Relaxed structures: Zr2VN3

The amount of Sn in Zr2VN3 was varied, by putting it in place of one Zr atom in cells of 24 and 12 atoms. In each cell the atoms and the lattice relaxed.

Zr2VN3 (P-3m1), relaxed in PBE (CP2K) (doubtful):
{"group": "P-3m1", "cell": {"a": 3.182, "c": 7.601}, "sites": [["N", "1b", 0, 0, 0.5], ["N", "2d", "1/3", "2/3", 0.8516], ["V", "1a", 0, 0, 0], ["Zr", "2d", "1/3", "2/3", 0.3192]]}

Sn substituting for Zr in Zr2VN3 (P-3m1), 12.5% Sn, relaxed in PBEsol (VASP) (doubtful):
{"group": "P3m1", "cell": {"a": 6.311, "c": 7.534}, "sites": [["N", "1a", 0, 0, 0.1456], ["N", "1b", "1/3", "2/3", 0.8453], ["N", "1c", "2/3", "1/3", 0.5001], ["N", "3d", 0.1659, 0.3319, 0.4993], ["N", "3d", 0.3242, 0.1621, 0.8508], ["N", "3d", 0.5014, 0.0028, 0.1467], ["Sn", "1a", 0, 0, 0.681], ["V", "1c", "2/3", "1/3", 0.0102], ["V", "3d", 0.1817, 0.3635, 0.0066], ["Zr", "1b", "1/3", "2/3", 0.3153], ["Zr", "3d", 0.3359, 0.1679, 0.3165], ["Zr", "3d", 0.5021, 0.0041, 0.6809]]}

Sn substituting for Zr in Zr2VN3 (P-3m1), 12.5% Sn, relaxed in PBE (CP2K) (doubtful):
{"group": "P3m1", "cell": {"a": 6.405, "c": 7.664}, "sites": [["N", "1a", 0, 0, 0.1472], ["N", "1b", "1/3", "2/3", 0.8443], ["N", "1c", "2/3", "1/3", 0.501], ["N", "3d", 0.1691, 0.3382, 0.4956], ["N", "3d", 0.3363, 0.1681, 0.8519], ["N", "3d", 0.5012, 0.0024, 0.1479], ["Sn", "1a", 0, 0, 0.6865], ["V", "1c", "2/3", "1/3", 0.0166], ["V", "3d", 0.1832, 0.3663, 0.006], ["Zr", "1b", "1/3", "2/3", 0.3122], ["Zr", "3d", 0.3353, 0.1677, 0.3174], ["Zr", "3d", 0.5012, 0.0024, 0.6787]]}

Sn substituting for Zr in Zr2VN3 (P-3m1), 25% Sn, relaxed in PBEsol (VASP) (doubtful):
12
Lattice="3.1146 0 0 -1.5573 2.7536 0.0037 0 0.0222 16.7005" pbc="T T T"
N 1.543 0.704 0.87
Zr -0.014 1.624 2.224
N 1.543 2.553 3.316
Sn 1.543 2.559 5.492
N -0.014 1.872 8.037
V -0.014 0.299 8.783
N 1.543 0.729 10.082
Zr -0.014 1.629 11.361
N 1.543 2.561 12.711
Zr 1.543 0.739 14.071
N -0.014 1.655 15.349
V 1.543 2.562 16.432

Sn substituting for Zr in Zr2VN3 (P-3m1), 25% Sn, relaxed in PBE (CP2K) (doubtful):
12
Lattice="3.1609 0 0 -1.5804 2.7969 0.0016 0 0.0093 17.0706" pbc="T T T"
N 1.566 0.711 0.859
Zr -0.014 1.643 2.233
N 1.566 2.589 3.309
Sn 1.566 2.585 5.547
N -0.014 1.895 8.284
V -0.014 0.328 9.039
N 1.566 0.726 10.365
Zr -0.014 1.64 11.645
N 1.566 2.589 13.011
Zr 1.566 0.741 14.393
N -0.014 1.669 15.671
V 1.566 2.588 16.765
